Crystal record: PdIn8 (I4/mmm)

This crystal was derived from AuIn8 (I4/mmm) by replacing Au by Pd.

Method
Structure relaxed by PBEsol in the program GPAW. Relaxed separately: the machine-learned potential SevenNet-l3i5.

Computing times, on virtual CPUs of a shared AMD EPYC server
Method | k-points | One run
PBEsol (GPAW) | 7×7×7 | 3.3 min on 6 CPUs
MS-B86bl (VASP) | 7×7×7 | not given
SevenNet-l3i5 | n/a | under 1 s on 1 CPU
One run is the wall time to compute the 9-atom cell from scratch, at fixed geometry with those k-points, plus any analysis of its bands, orbitals and charges, which differs between methods.

The cell's proportions changed by 56% as it relaxed. In a related crystal, the density of states at E_F still moved on a denser k-mesh. The density of states is a broadened average over interpolated bands, and can be 20% or more from the value at the Fermi level itself.

Structure
The crystal is tetragonal (I4/mmm). Its primitive cell in extended XYZ format, in Å:
9
Lattice="-5.6814 5.6814 1.6556 5.6814 -5.6814 1.6556 5.6814 5.6814 -1.6556" pbc="T T T"
In 3.996 3.996 0
In 1.685 1.685 1.656
In 1.685 -1.685 1.656
In -1.685 1.685 1.656
In 3.774 0 0
In 7.588 0 0
In 0 3.774 0
In 0 7.588 0
Pd 0 0 0

Properties
Method | Formation energy (eV/atom) | Volume per atom (Å³) | Density of states at E_F (states/eV per atom)
PBEsol | −0.039 | 23.75 | 0.47
SevenNet-l3i5 | −0.078 | 26.31 | n/a

It has no band gap in PBEsol, and the states at the Fermi level are mainly In p and In s. r2SCAN in the program VASP has no result, as it relaxes the crystal to another structure.

Stability
At 0 K, SevenNet-l3i5 finds almost no stiffness against one strain.